Cubic Y3LuNi4Sb4 from first principles

This crystal was modelled from LuNiSb (F-43m) by replacing 75% of the Lu by Y in an ordered pattern.

How was it computed?
We optimised the atoms and lattice with plane-wave r2SCAN in our DFT code, keeping the symmetry. We then ran the hybrid HSE06 (VASP) on the result. For comparison we relaxed it with PBEsol (our DFT code) and the machine-learned potential PET-OMat-S.

Computing times, on virtual CPUs of a shared Intel Xeon (Granite Rapids) server
Method | k-points | One run
r2SCAN (our DFT code) | 4×4×4 | 2.7 min on 1 CPU
PBEsol (our DFT code) | 4×4×4 | 80 s on 1 CPU
HSE06 (VASP) | 2×2×2 | not given
PET-OMat-S | n/a | under 1 s on 1 CPU
One run is the wall time to compute the 12-atom cell from scratch, at fixed geometry with those k-points, plus any analysis of its bands, orbitals and charges, which differs between methods.

The properties listed below are for a state with no moment on Ni.

Where are the atoms?
The crystal is cubic, P-43m (No. 215), with a = 6.305 Å. Its sites are Ni 4e (0.253, 0.253, 0.253); Sb 3c (0, 1/2, 1/2), 1a (0, 0, 0); Y 3d (0, 0, 1/2); Lu 1b (1/2, 1/2, 1/2).

What does the calculation predict?
Property | Method and value
Band gap (eV) | r2SCAN gives 0.37, HSE06 gives 0.46, PBEsol gives 0.28
Formation energy (eV/atom) | r2SCAN gives −0.989, PBEsol gives −0.934, PET-OMat-S gives −0.898
Volume per atom (Å³) | r2SCAN gives 20.89, PBEsol gives 20.32, PET-OMat-S gives 21.15
Bulk modulus (GPa) | PBEsol gives 103, PET-OMat-S gives 93
Harmonic-mean electron mass (m_e) | r2SCAN gives 0.738
Harmonic-mean hole mass (m_e) | r2SCAN gives 0.22
Shear modulus (GPa) | PBEsol gives 64, PET-OMat-S gives 60
Debye temperature from elasticity (K) | PBEsol gives 343, PET-OMat-S gives 335

In r2SCAN the gap is direct in this ordered cell; the valence edge is mainly Y d and Lu d; the conduction edge is mainly Ni d and Y d.

What is known of its stability?
At 0 K, r2SCAN finds no imaginary vibration at the zone centre.